Relaxed structures: GeSiO4

In GeSiO4, every Ge atom was replaced by Zr, Sn or Hf. Each began in the structure of GeSiO4, and the atoms and the lattice relaxed within its symmetry.

ZrSiO4 (I41md), unstable to distortion according to a learned potential, relaxed in LDA (VASP) (doubtful):
{"group": "I4_1md", "cell": {"a": 6.344, "c": 6.016}, "sites": [["O", "8b", 0, 0.1875, 0.2874], ["O", "8b", 0, 0.1914, 0.7169], ["Si", "4a", 0, 0, 0.4937], ["Zr", "4a", 0, 0, 0.9975]]}

SnSiO4 (I41md), unstable to distortion according to a learned potential, relaxed in LDA (VASP):
{"group": "I4_1md", "cell": {"a": 6.322, "c": 5.893}, "sites": [["O", "8b", 0, 0.1869, 0.28], ["O", "8b", 0, 0.1934, 0.7219], ["Si", "4a", 0, 0, 0.4965], ["Sn", "4a", 0, 0, 0.9998]]}

HfSiO4 (I41md), unstable to distortion according to a learned potential, relaxed in LDA (VASP):
{"group": "I4_1md", "cell": {"a": 6.33, "c": 5.942}, "sites": [["Hf", "4a", 0, 0, 0.9983], ["O", "8b", 0, 0.188, 0.284], ["O", "8b", 0, 0.1927, 0.72], ["Si", "4a", 0, 0, 0.4937]]}

HfSiO4 (I41md), held on the lattice of GeSiO4, relaxed in LDA (VASP):
{"group": "I4_1md", "cell": {"a": 6.044, "c": 5.552}, "sites": [["Hf", "4a", 0, 0, 0.9949], ["O", "8b", 0, 0.1902, 0.2846], ["O", "8b", 0, 0.2026, 0.7194], ["Si", "4a", 0, 0, 0.4972]]}
